Relaxed structures: Re2WMoO12

Biaxial strain was applied to Re2WMoO12 in the (001) plane. Positive strain is tensile. Indices refer to the conventional cell of the ordered crystal (P4mm). The atoms and the rest of the lattice relaxed, so that the only stress is the imposed one.

Re2WMoO12 (P4mm), -0.8% biaxial strain in the (001) plane, relaxed in PBEsol (GPAW):
{"group": "P4mm", "cell": {"a": 5.273, "c": 7.622}, "sites": [["Mo", "1b", 0.5, 0.5, 0.4779], ["O", "1a", 0, 0, 0.2575], ["O", "1a", 0, 0, 0.7537], ["O", "1b", 0.5, 0.5, 0.243], ["O", "1b", 0.5, 0.5, 0.7482], ["O", "4d", 0.2479, 0.2479, 0.5005], ["O", "4d", 0.2523, 0.2523, 0.9994], ["Re", "1a", 0, 0, 0.5189], ["Re", "1b", 0.5, 0.5, 0.9807], ["W", "1a", 0, 0, 0.0204]]}

Re2WMoO12 (P4mm), +0.8% biaxial strain in the (001) plane, relaxed in PBEsol (GPAW):
{"group": "P4mm", "cell": {"a": 5.358, "c": 7.545}, "sites": [["Mo", "1b", 0.5, 0.5, 0.5105], ["O", "1a", 0, 0, 0.2496], ["O", "1a", 0, 0, 0.7459], ["O", "1b", 0.5, 0.5, 0.2489], ["O", "1b", 0.5, 0.5, 0.7537], ["O", "4d", 0.2474, 0.2474, 0.4999], ["O", "4d", 0.2524, 0.2524, 0.0001], ["Re", "1a", 0, 0, 0.4917], ["Re", "1b", 0.5, 0.5, 0.009], ["W", "1a", 0, 0, 0.991]]}

Re2WMoO12 (P4mm), +1.6% biaxial strain in the (001) plane, relaxed in PBEsol (GPAW):
{"group": "P4mm", "cell": {"a": 5.401, "c": 7.518}, "sites": [["Mo", "1b", 0.5, 0.5, 0.4996], ["O", "1a", 0, 0, 0.2518], ["O", "1a", 0, 0, 0.7483], ["O", "1b", 0.5, 0.5, 0.2475], ["O", "1b", 0.5, 0.5, 0.7524], ["O", "4d", 0.2471, 0.2471, 0.5], ["O", "4d", 0.2524, 0.2524, 0], ["Re", "1a", 0, 0, 0.5003], ["Re", "1b", 0.5, 0.5, 0.9997], ["W", "1a", 0, 0, 0.0003]]}

Re2WMoO12 (P4mm), +1.6% biaxial strain in the (001) plane, other dimensions held, relaxed in PBEsol (GPAW) (doubtful: the cell's symmetry or starting geometry may have kept it from a lower structure):
{"group": "P4mm", "cell": {"a": 5.401, "c": 7.582}, "sites": [["Mo", "1b", 0.5, 0.5, 0.4998], ["O", "1a", 0, 0, 0.2519], ["O", "1a", 0, 0, 0.7482], ["O", "1b", 0.5, 0.5, 0.2472], ["O", "1b", 0.5, 0.5, 0.7528], ["O", "4d", 0.2472, 0.2472, 0.5], ["O", "4d", 0.2524, 0.2524, 0], ["Re", "1a", 0, 0, 0.5001], ["Re", "1b", 0.5, 0.5, 0.9998], ["W", "1a", 0, 0, 0.0001]]}
